Orthorhombic InBi2Te4 from first principles

This crystal was built from InBi2S4 (Pbam) by replacing S by Te.

Method
The geometry is from PBEsol (VASP, 450 eV cutoff) under symmetry constraints. Single-point runs followed with the hybrid HSE06 (VASP). Values from the machine-learned potential MACE-MPA-0 and r2SCAN (VASP) follow a separate relaxation.

Computing times, on virtual CPUs of a shared Intel Xeon server
Method | k-points | One run
PBEsol (VASP) | 5×3×8 | 2.4 min on 4 CPUs
OFR2 (VASP) | 5×3×8 | 3.4 min on 4 CPUs
r2SCAN (VASP) | 5×3×8 | 3.1 min on 8 CPUs
HSE06 (VASP) | 6×4×8 | 2.1 h on 16 CPUs
MACE-MPA-0 | n/a | under 1 s on 1 CPU
One run is the wall time to compute the 14-atom cell from scratch, at fixed geometry with those k-points, plus any analysis of its bands, orbitals and charges, which differs between methods. HSE06 (VASP) takes its exact exchange from every second k-point along each axis.

HSE06 tends to make a metal's bands too wide and its moments too large, so a GGA is often nearer to measurement. The density of states is a broadened average over interpolated bands, and can be 20% or more from the value at the Fermi level itself.

Structure
{"space_group": "Pbam (No. 55)", "abc_angstrom": [7.731, 12.413, 4.69], "angles": [90, 90, 90], "sites": [["Te", "4g", 0.2391, 0.0543, 0], ["Te", "4h", 0.3641, 0.283, 0.5], ["In", "2b", 0, 0, 0.5], ["Bi", "4g", 0.1029, 0.3191, 0]]}

Stability
At 0 K, MACE-MPA-0 finds almost no stiffness against one strain.

Properties
Property | Method and value
Formation energy (eV/atom) | PBEsol gives −0.137, MACE-MPA-0 gives −0.201, r2SCAN gives −0.196
Volume per atom (Å³) | PBEsol gives 32.15, MACE-MPA-0 gives 36.33, r2SCAN gives 35.42
Density of states within 0.4 eV of E_F (states/eV per atom) | PBEsol gives 0.36, HSE06 gives 0.30, r2SCAN gives 0.40

It has no band gap in PBEsol, and the states at the Fermi level are mainly Bi p and Te p. It has none in HSE06 either.